Relaxed structures: Ti3Zn2Ga

Films of Ti3Zn2Ga with (100) faces were cut to different thicknesses. Each has the bulk's composition, and bare surfaces. Indices refer to the conventional cell of the ordered crystal (Cmmm). On the tetragonal axes of the simpler crystal in which Zn and Ga aren't told apart, (100) is of the type {110}. The in-plane lattice was held at the bulk's, and all atoms relaxed.

Ti3Zn2Ga (Cmmm), relaxed in PBEsol:
{"group": "Cmmm", "cell": {"a": 3.956, "b": 11.874, "c": 3.808}, "sites": [["Ga", "2c", 0, 0.5, 0.5], ["Ti", "2a", 0, 0, 0], ["Ti", "4i", 0, 0.3336, 0], ["Zn", "4j", 0, 0.1686, 0.5]]}

The (100) surface of Ti3Zn2Ga (Cmmm), 4.0 Å film, relaxed in r2SCAN:
12
Lattice="12.018 0 0 0 3.8065 0 0 0 14.9755" pbc="T T F"
Ga 0 1.902 6.474
Ti 1.914 3.806 6.527
Ti 6.009 3.806 6.537
Ti 10.104 3.806 6.527
Zn 3.996 1.902 6.607
Zn 8.022 1.902 6.607
Zn 2.013 1.902 8.368
Zn 10.005 1.902 8.368
Ti 0 3.806 8.439
Ti 4.095 3.806 8.448
Ti 7.923 3.806 8.448
Ga 6.009 1.902 8.501

The (100) surface of Ti3Zn2Ga (Cmmm), 4.0 Å film, relaxed in PBEsol:
12
Lattice="11.8743 0 0 0 3.8086 0 0 0 14.9755" pbc="T T F"
Ga 0 1.903 6.523
Ti 5.937 3.808 6.531
Zn 3.94 1.903 6.589
Zn 7.934 1.903 6.589
Ti 1.907 3.808 6.554
Ti 9.967 3.808 6.554
Zn 1.997 1.903 8.387
Zn 9.877 1.903 8.387
Ti 0 3.808 8.445
Ti 4.03 3.808 8.422
Ti 7.844 3.808 8.422
Ga 5.937 1.903 8.453

The (100) surface of Ti3Zn2Ga (Cmmm), 5.9 Å film, relaxed in r2SCAN:
18
Lattice="12.018 0 0 0 3.8065 0 0 0 16.951" pbc="T T F"
Ga 0 1.902 6.449
Zn 3.973 1.902 6.536
Zn 8.045 1.902 6.536
Ti 1.923 3.805 6.501
Ti 6.009 3.805 6.537
Ti 10.095 3.805 6.501
Zn 1.984 1.902 8.475
Ga 6.009 1.902 8.475
Zn 10.034 1.902 8.475
Ti 0 3.805 8.475
Ti 3.986 3.805 8.475
Ti 8.032 3.805 8.475
Zn 3.973 1.902 10.415
Zn 8.045 1.902 10.415
Ti 6.009 3.805 10.413
Ga 0 1.902 10.502
Ti 1.923 3.805 10.45
Ti 10.095 3.805 10.45

The (100) surface of Ti3Zn2Ga (Cmmm), 5.9 Å film, relaxed in PBEsol:
18
Lattice="11.8743 0 0 0 3.8086 0 0 0 16.951" pbc="T T F"
Ga 0 1.903 6.472
Zn 3.923 1.903 6.546
Zn 7.951 1.903 6.546
Ti 1.908 3.807 6.527
Ti 9.966 3.807 6.527
Ti 5.937 3.807 6.563
Zn 1.96 1.903 8.475
Ga 5.937 1.903 8.475
Zn 9.914 1.903 8.475
Ti 0 3.807 8.475
Ti 3.934 3.807 8.475
Ti 7.94 3.807 8.475
Zn 3.923 1.903 10.405
Zn 7.951 1.903 10.405
Ti 1.908 3.807 10.424
Ti 5.937 3.807 10.388
Ti 9.966 3.807 10.424
Ga 0 1.903 10.479

The (100) surface of Ti3Zn2Ga (Cmmm), 7.9 Å film, relaxed in r2SCAN:
24
Lattice="12.018 0 0 0 3.8065 0 0 0 18.9264" pbc="T T F"
Ga 0 1.902 6.495
Zn 3.962 1.902 6.509
Zn 8.056 1.902 6.509
Ti 1.906 3.805 6.505
Ti 6.009 3.805 6.528
Ti 10.112 3.805 6.505
Zn 1.993 1.902 8.438
Ga 6.009 1.902 8.415
Zn 10.025 1.902 8.438
Ti 0 3.805 8.533
Ti 3.981 3.805 8.465
Ti 8.037 3.805 8.465
Ti 6.009 3.805 10.394
Ga 0 1.902 10.511
Zn 4.016 1.902 10.488
Zn 8.002 1.902 10.488
Ti 2.028 3.805 10.461
Ti 9.99 3.805 10.461
Zn 2.047 1.902 12.418
Ga 6.009 1.902 12.431
Zn 9.971 1.902 12.418
Ti 0 3.805 12.399
Ti 4.103 3.805 12.422
Ti 7.915 3.805 12.422

The (100) surface of Ti3Zn2Ga (Cmmm), 7.9 Å film, relaxed in PBEsol:
24
Lattice="11.8743 0 0 0 3.8086 0 0 0 18.9264" pbc="T T F"
Ga 0 1.903 6.531
Zn 3.914 1.903 6.535
Zn 7.96 1.903 6.535
Ti 1.895 3.807 6.543
Ti 9.979 3.807 6.543
Ti 5.937 3.807 6.553
Ga 5.937 1.903 8.423
Zn 1.97 1.903 8.458
Zn 9.904 1.903 8.458
Ti 0 3.807 8.545
Ti 3.933 3.807 8.469
Ti 7.941 3.807 8.469
Ti 5.937 3.807 10.381
Ga 0 1.903 10.503
Zn 3.967 1.903 10.469
Zn 7.907 1.903 10.469
Ti 2.004 3.807 10.457
Ti 9.87 3.807 10.457
Zn 2.023 1.903 12.391
Ga 5.937 1.903 12.395
Zn 9.852 1.903 12.391
Ti 0 3.807 12.373
Ti 4.042 3.807 12.384
Ti 7.832 3.807 12.384
